Relaxed structures: Mo3CrN4

A uniaxial stress strained Mo3CrN4 along [0001]. Positive strain is tensile. The atoms and the rest of the lattice relaxed, so that the only stress is the imposed one.

Mo3CrN4 (C2/m), +0.5% uniaxial strain along [0001], spin-polarized, relaxed in PBEsol:
{"group": "C2/m", "cell": {"a": 4.853, "b": 2.798, "c": 11.047, "beta": 90.01}, "sites": [["Cr", "2a", 0, 0, 0], ["Mo", "2c", 0, 0, 0.5], ["Mo", "4i", 0.0001, 0, 0.2416], ["N", "4i", 0.1664, 0.5, 0.6293], ["N", "4i", 0.1667, 0.5, 0.112]]}

Mo3CrN4 (C2/m), +1% uniaxial strain along [0001], spin-polarized, relaxed in PBEsol:
{"group": "C2/m", "cell": {"a": 4.846, "b": 2.793, "c": 11.102, "beta": 90.01}, "sites": [["Cr", "2a", 0, 0, 0], ["Mo", "2c", 0, 0, 0.5], ["Mo", "4i", 0.0001, 0, 0.2416], ["N", "4i", 0.1664, 0.5, 0.6293], ["N", "4i", 0.1668, 0.5, 0.112]]}

Mo3CrN4 (C2/m), +1.5% uniaxial strain along [0001], spin-polarized, relaxed in PBEsol:
{"group": "C2/m", "cell": {"a": 4.839, "b": 2.79, "c": 11.157, "beta": 90.01}, "sites": [["Cr", "2a", 0, 0, 0], ["Mo", "2c", 0, 0, 0.5], ["Mo", "4i", 0.0001, 0, 0.2416], ["N", "4i", 0.1664, 0.5, 0.6293], ["N", "4i", 0.1667, 0.5, 0.112]]}

Mo3CrN4 (C2/m), +1.5% uniaxial strain along [0001], other dimensions held, spin-polarized, relaxed in PBEsol:
{"group": "C2/m", "cell": {"a": 4.86, "b": 2.802, "c": 11.157, "beta": 90.0}, "sites": [["Cr", "2a", 0, 0, 0], ["Mo", "2c", 0, 0, 0.5], ["Mo", "4i", 0.0001, 0, 0.2417], ["N", "4i", 0.1663, 0.5, 0.6293], ["N", "4i", 0.1667, 0.5, 0.1122]]}
